Computed properties of LaThZn4 (Pmma)

This crystal was modelled from ThZn2 (P6/mmm) by making a 2 + 2 superlattice of Th and La (11-20) planes.

The geometry is from r2SCAN (our DFT code, 500 eV cutoff) under symmetry constraints. Single-point runs followed with LDA (VASP). Values from PBEsol (our DFT code) and the machine-learned potential MACE-MPA-0 follow a separate relaxation.

Computing times, on virtual CPUs of a shared Intel Xeon (Granite Rapids) server
Method | k-points | One run
r2SCAN (our DFT code) | 9×4×4 | 3.9 min on 2 CPUs
r2SCAN (VASP) | 9×4×4 | not given
PBEsol (our DFT code) | 9×4×4 | 3.8 min on 1 CPU
LDA (VASP) | 9×4×4 | not given
r2SCAN+SOC (our DFT code) | 9×4×4 | 12 min on 4 CPUs
MACE-MPA-0 | n/a | under 1 s on 1 CPU
One run is the wall time to compute the 12-atom cell from scratch, at fixed geometry with those k-points, plus any analysis of its bands, orbitals and charges, which differs between methods.

A machine-learned potential finds that this structure, once disturbed, distorts and gains at least 11 meV per atom. The density of states is a broadened average over interpolated bands, and can be 20% or more from the value at the Fermi level itself. The k-mesh alone can make changes of about 3% in the density of states, so its trend here is hardly resolved.

data_LaThZn4
_symmetry_space_group_name_H-M 'Pmma'
_symmetry_Int_Tables_number 51
_cell_length_a 7.916
_cell_length_b 3.635
_cell_length_c 9.157
_cell_angle_alpha 90
_cell_angle_beta 90
_cell_angle_gamma 90
loop_
_atom_site_label
_atom_site_fract_x
_atom_site_fract_y
_atom_site_fract_z
Zn1 0.0843 0.5 0.6273
Zn2 0.0825 0.5 0.1234
La1 0.25 0 0.3741
Th1 0.75 0 0.1228

At 0 K, MACE-MPA-0 finds it unstable, with imaginary vibration in a supercell of 24 atoms (down to 45i cm⁻¹).

Property | r2SCAN | PBEsol | MACE-MPA-0 | LDA
Formation energy (eV/atom) | −0.330 | −0.290 | −0.321 | n/a
Volume per atom (Å³) | 21.96 | 20.93 | 22.10 | n/a
Bulk modulus (GPa) | n/a | n/a | 52 | n/a
Density of states within 0.4 eV of E_F (states/eV per atom) | 0.87 | 0.86 | n/a | 0.94

It has no band gap in r2SCAN.